Computed properties of Ga4B2N3As3 (Cm)

This crystal was modelled from Ga4Al2N3Sb3 (Cm; itself made from GaN by substitution) by replacing Al by B, then replacing Sb by As.

Method
We optimised the atoms and lattice with plane-wave r2SCAN in VASP, keeping the symmetry. For comparison we relaxed it with PBEsol (VASP) and the machine-learned potential PET-MAD-S 1.6.

Computing times, on virtual CPUs of a shared Intel Xeon server
Method | k-points | One run
r2SCAN (VASP) | 10×5×10 | 3.1 min on 12 CPUs
PBEsol (VASP) | 10×5×10 | 2.8 min on 6 CPUs
MS2 (VASP) | 10×5×10 | 5 min on 8 CPUs
PET-MAD-S 1.6 | n/a | under 1 s on 1 CPU
One run is the wall time to compute the 12-atom cell from scratch, at fixed geometry with those k-points, plus any analysis of its bands, orbitals and charges, which differs between methods.

A machine-learned potential finds that this structure, once disturbed, distorts and gains at least 32 meV per atom. The density of states is a broadened average over interpolated bands, and can be 20% or more from the value at the Fermi level itself.

Structure
data_Ga4B2N3As3
_symmetry_space_group_name_H-M 'Cm'
_symmetry_Int_Tables_number 8
_cell_length_a 17.986
_cell_length_b 2.872
_cell_length_c 6.922
_cell_angle_alpha 90
_cell_angle_beta 93.23
_cell_angle_gamma 90
loop_
_atom_site_label
_atom_site_fract_x
_atom_site_fract_y
_atom_site_fract_z
N1 0.4252 0 0.6094
N2 0.0901 0 0.5419
N3 0.816 0 0.471
B1 0.8876 0 0.5456
B2 0.742 0 0.4684
Ga1 0.5362 0 0.6356
Ga2 0.3808 0 0.8791
Ga3 0.1921 0 0.6679
Ga4 0.1562 0 0.2984
As1 0.5668 0 0.0143
As2 0.2537 0 0.9864
As3 0.9534 0 0.1318

Properties
Formation energy (eV/atom): r2SCAN gives −0.010, PBEsol gives −0.018, PET-MAD-S 1.6 gives −0.002
Volume per atom (Å³): r2SCAN gives 14.88, PBEsol gives 14.52, PET-MAD-S 1.6 gives 14.90
Density of states within 0.4 eV of E_F (states/eV per atom): r2SCAN gives 0.19, PBEsol gives 0.21

It has no band gap in r2SCAN.

Stability
At 0 K, PET-MAD-S 1.6 finds it unstable, with imaginary vibration at the zone centre (down to 70i cm⁻¹).